Relaxed structures: ScSe5

Sheets with different numbers of (010) layers were taken from layered ScSe5, stacked as in the bulk. Each sheet stands free in vacuum, and its atoms and in-plane lattice relaxed.

ScSe5 (Cmcm), relaxed in rVV10 (our DFT code):
{"group": "Cmcm", "cell": {"a": 3.604, "b": 14.259, "c": 12.424}, "sites": [["Sc", "4c", 0, 0.1789, 0.75], ["Se", "4c", 0, 0.1765, 0.25], ["Se", "8f", 0, 0.2859, 0.5628], ["Se", "8f", 0, 0.4485, 0.1548]]}

ScSe5 (Cmcm), relaxed in LDA (CP2K):
{"group": "Cmcm", "cell": {"a": 3.488, "b": 13.96, "c": 11.97}, "sites": [["Sc", "4c", 0, 0.178, 0.75], ["Se", "4c", 0, 0.1756, 0.25], ["Se", "8f", 0, 0.2868, 0.5644], ["Se", "8f", 0, 0.447, 0.1528]]}

A sheet of ScSe5 (Cmcm), 1 layer, relaxed in r2SCAN+D3(BJ) (our DFT code):
12
Lattice="12.3707 0 0 0 3.5163 0 0 0 18.6593" pbc="T T F"
Se 1.939 1.758 6.485
Se 4.247 1.758 6.485
Sc 3.093 0 8.313
Se 9.278 0 8.315
Se 6.963 1.758 8.862
Se 11.593 1.758 8.862
Se 0.778 0 9.797
Se 5.408 0 9.797
Se 3.093 1.758 10.345
Sc 9.278 1.758 10.347
Se 8.124 0 12.174
Se 10.432 0 12.174

A sheet of ScSe5 (Cmcm), 1 layer, relaxed in rVV10 (our DFT code):
12
Lattice="12.5692 0 0 0 3.5712 0 0 0 18.6593" pbc="T T F"
Se 1.963 1.786 6.524
Se 4.322 1.786 6.524
Se 9.427 0 8.223
Sc 3.142 0 8.362
Se 7.068 1.786 8.822
Se 11.786 1.786 8.822
Se 0.783 0 9.838
Se 5.501 0 9.838
Sc 9.427 1.786 10.297
Se 3.142 1.786 10.436
Se 8.248 0 12.135
Se 10.606 0 12.135

A sheet of ScSe5 (Cmcm), 1 layer, relaxed in LDA (CP2K):
12
Lattice="12.0803 0 0 0 3.4612 0 0 0 18.6593" pbc="T T F"
Se 1.859 1.731 6.592
Se 4.181 1.731 6.592
Se 9.06 0 8.264
Sc 3.02 0 8.353
Se 6.816 1.731 8.823
Se 11.305 1.731 8.823
Se 0.776 0 9.836
Se 5.265 0 9.836
Sc 9.06 1.731 10.307
Se 3.02 1.731 10.396
Se 7.899 0 12.067
Se 10.221 0 12.067

A sheet of ScSe5 (Cmcm), 2 layers, relaxed in r2SCAN+D3(BJ) (our DFT code):
24
Lattice="12.3262 0 0 0 3.5181 0 0 0 25.7891" pbc="T T F"
Se 1.928 1.759 6.472
Se 4.235 1.759 6.472
Sc 3.082 0 8.3
Se 9.245 0 8.304
Se 6.944 1.759 8.848
Se 11.545 1.759 8.848
Se 0.77 0 9.79
Se 5.393 0 9.79
Se 3.082 1.759 10.323
Sc 9.245 1.759 10.343
Se 8.09 0 12.161
Se 10.399 0 12.161
Se 1.927 0 13.628
Se 4.236 0 13.628
Sc 3.082 1.759 15.447
Se 9.245 1.759 15.466
Se 6.933 0 15.999
Se 11.556 0 15.999
Se 0.781 1.759 16.941
Se 5.382 1.759 16.941
Se 3.082 0 17.485
Sc 9.245 0 17.489
Se 8.091 1.759 19.317
Se 10.399 1.759 19.317

A sheet of ScSe5 (Cmcm), 2 layers, relaxed in rVV10 (our DFT code):
24
Lattice="12.5214 0 0 0 3.5805 0 0 0 25.7891" pbc="T T F"
Se 1.951 1.79 6.507
Se 4.31 1.79 6.507
Se 9.391 0 8.224
Sc 3.13 0 8.344
Se 7.047 1.79 8.81
Se 11.735 1.79 8.81
Se 0.772 0 9.834
Se 5.488 0 9.834
Sc 9.391 1.79 10.298
Se 3.13 1.79 10.402
Se 8.21 0 12.13
Se 10.572 0 12.13
Se 1.949 0 13.659
Se 4.312 0 13.659
Se 9.391 1.79 15.387
Sc 3.13 1.79 15.491
Se 7.033 0 15.955
Se 11.749 0 15.955
Se 0.786 1.79 16.979
Se 5.475 1.79 16.979
Sc 9.391 0 17.445
Se 3.13 0 17.565
Se 8.212 1.79 19.282
Se 10.57 1.79 19.282

A sheet of ScSe5 (Cmcm), 2 layers, relaxed in LDA (CP2K):
24
Lattice="12.0529 0 0 0 3.4668 0 0 0 25.7891" pbc="T T F"
Se 1.853 1.733 6.673
Se 4.174 1.733 6.673
Se 9.04 0 8.337
Sc 3.013 0 8.436
Se 6.804 1.733 8.89
Se 11.275 1.733 8.89
Se 0.763 0 9.916
Se 5.264 0 9.916
Sc 9.04 1.733 10.383
Se 3.013 1.733 10.471
Se 7.877 0 12.14
Se 10.202 0 12.14
Se 1.85 0 13.649
Se 4.176 0 13.649
Se 9.04 1.733 15.318
Sc 3.013 1.733 15.406
Se 6.789 0 15.873
Se 11.29 0 15.873
Se 0.777 1.733 16.899
Se 5.249 1.733 16.899
Sc 9.04 0 17.353
Se 3.013 0 17.452
Se 7.879 1.733 19.116
Se 10.2 1.733 19.116
